Orthorhombic RbCoSiO4 from first principles

The starting structure is that of CsAlSiO4 (Pnma), with Al replaced by Co, and Cs replaced by Rb.

Method
VASP relaxed the atoms and the lattice in PBE+U, with PBE PAW potentials (O, Si, Co, Rb_sv), a 520 eV cutoff, Gaussian smearing of 0.05 eV, U = 3.32 eV on Co d and 3×4×2 k-points along the computed cell's own vectors. r2SCAN was run once at that geometry, with no U, from the same starting spins. The spins are collinear and spin–orbit coupling is left out, so no moment has an orbital part. An atom's moment is the part within a sphere round it, so the atoms' moments needn't add up to the cell's. In a test, such moments on V to Ni lay typically 0.2 to 0.4 μB from measured ordered moments. In a test, a search of spin orders like the one below ended with antiparallel spins for three in four known antiferromagnets, and with parallel ones for seven in eight ferromagnets.

Computing times, on virtual CPUs of a shared Intel Xeon server
Method | k-points | Work | Runs | Total CPU time
PBE+U (VASP) | 3×4×2 | 1 cell of 28 atoms, relaxed | 34 | 29 h
r2SCAN (VASP) | 3×4×2 | 1 cell of 28 atoms, fixed geometry | 1 | 1.7 h
A total includes any relaxation, mostly from another method's geometry, and further runs for band edges, spin states, other properties or references, whose cells and meshes can differ.

The PBE+U formation energy is against the pure elements, each relaxed by the same method but with no U on Co. It includes the fitted corrections of Wang et al. (2021) that the Materials Project uses: −0.687 eV for each O and −1.638 eV for each Co. In a test on known compounds, such values lay typically 0.05 eV per atom from measured enthalpies, and over 0.18 in one case of ten. It doesn't show whether the crystal is stable against other compounds.

Results
Net spin moment of the 28-atom cell: PBE+U gives 0.00 μB, r2SCAN gives 0.00 μB
Formation energy: PBE+U gives −2.318 eV/atom
Volume: PBE+U gives 16.49 Å³ per atom

In PBE+U the state given has antiparallel spins that cancel, and a gap at the computed k-points. Its spins started with sizes of 0.6 μB on Co. The crystal was first relaxed from a start with parallel spins, and two other patterns of signs were then tried at that geometry. The lower lay 16 meV per atom of Co below the first state, so it was relaxed in its turn and is the one given. The first had parallel spins, with a net moment of 16.00 μB for this cell. An order that wasn't tried may lie lower. The relaxation kept the symmetry of the atoms and their starting spins. Any distortions of under 0.02 Å were then averaged out.

Structure
The crystal is orthorhombic (Pnma). Its 28-atom cell in fractional coordinates:
a, b, c = 8.664, 5.766, 9.243 Å; α, β, γ = 90°, 90°, 90°
O 0.1781 0.75 0.2757
O 0.7723 0.5166 0.4595
O 0.7723 0.9834 0.4595
O 0.2723 0.9834 0.0405
O 0.6781 0.75 0.2243
O 0.8219 0.25 0.7243
O 0.2277 0.4834 0.5405
O 0.3219 0.25 0.7757
O 0.2277 0.0166 0.5405
O 0.7277 0.0166 0.9595
O 0.4965 0.25 0.5373
O 0.2723 0.5166 0.0405
O 0.7277 0.4834 0.9595
O 0.5035 0.75 0.4627
O 0.9965 0.25 0.9627
O 0.0035 0.75 0.0373
Si 0.8179 0.25 0.9027
Si 0.3179 0.25 0.5973
Si 0.6821 0.75 0.4027
Si 0.1821 0.75 0.0973
Co 0.2962 0.75 0.4392
Co 0.7962 0.75 0.0608
Co 0.7038 0.25 0.5608
Co 0.2038 0.25 0.9392
Rb 0.4761 0.75 0.8145
Rb 0.5239 0.25 0.1855
Rb 0.0239 0.25 0.3145
Rb 0.9761 0.75 0.6855

Spin moments in μB, in the same order of atoms:
PBE+U: 0.16 −0.12 −0.12 −0.12 0.16 −0.16 0.12 −0.16 0.12 0.12 −0.20 −0.12 0.12 0.20 −0.20 0.20 0.00 0.00 0.00 0.00 3.05 3.05 −3.05 −3.05 0.00 0.00 0.00 0.00
r2SCAN: 0.18 −0.14 −0.14 −0.14 0.18 −0.18 0.14 −0.18 0.14 0.14 −0.23 −0.14 0.14 0.23 −0.23 0.23 0.00 0.00 0.00 0.00 3.00 3.00 −3.00 −3.00 0.00 0.00 0.00 0.00